Relaxed structures: YPtCd

The outermost plane of Cd on both faces of a (110) film of YPtCd was replaced by Mg, Zn or Hg. The film has 9 atoms in its cell. They relaxed, at the in-plane lattice that an earlier step gave it.

A (110) film of YPtCd, about 8 Å thick, relaxed in PBEsol (VASP):
9
Lattice="5.1661 0 0 -2.583 4.5887 0 0 0 18.1677" pbc="T T F"
Cd 2.583 3.076 6.394
Y 2.583 0.122 6.48
Pt 0 1.519 6.721
Y 0 0.032 9.084
Pt 2.583 1.319 9.084
Cd 0 2.983 9.084
Pt 0 1.519 11.447
Y 2.583 0.122 11.688
Cd 2.583 3.076 11.773

A (110) film of YPtCd, about 8 Å thick, with Mg for the outermost Cd, relaxed in PBEsol (VASP):
9
Lattice="5.1661 0 0 -2.583 4.5887 0 0 0 18.3802" pbc="T T F"
Y 2.583 0.072 6.568
Mg 2.583 2.977 6.636
Pt 0 1.533 6.812
Y 0 0.124 9.19
Pt 2.583 1.424 9.19
Cd 0 3.055 9.19
Pt 0 1.533 11.568
Mg 2.583 2.977 11.744
Y 2.583 0.072 11.812

A (110) film of YPtCd, about 8 Å thick, with Zn for the outermost Cd, relaxed in PBEsol (VASP):
9
Lattice="5.1661 0 0 -2.583 4.5887 0 0 0 18.3802" pbc="T T F"
Y 2.583 0.073 6.556
Zn 2.583 2.955 6.838
Pt 0 1.576 6.85
Y 0 0.099 9.19
Pt 2.583 1.397 9.19
Cd 0 3.06 9.19
Pt 0 1.576 11.53
Zn 2.583 2.955 11.542
Y 2.583 0.073 11.824

A (110) film of YPtCd, about 8 Å thick, with Hg for the outermost Cd, relaxed in PBEsol (VASP):
9
Lattice="5.1661 0 0 -2.583 4.5887 0 0 0 18.3802" pbc="T T F"
Hg 2.583 3.117 6.423
Y 2.583 0.152 6.588
Pt 0 1.517 6.845
Pt 2.583 1.267 9.19
Cd 0 2.949 9.19
Y 2.583 4.567 9.19
Pt 0 1.517 11.535
Y 2.583 0.152 11.793
Hg 2.583 3.117 11.958
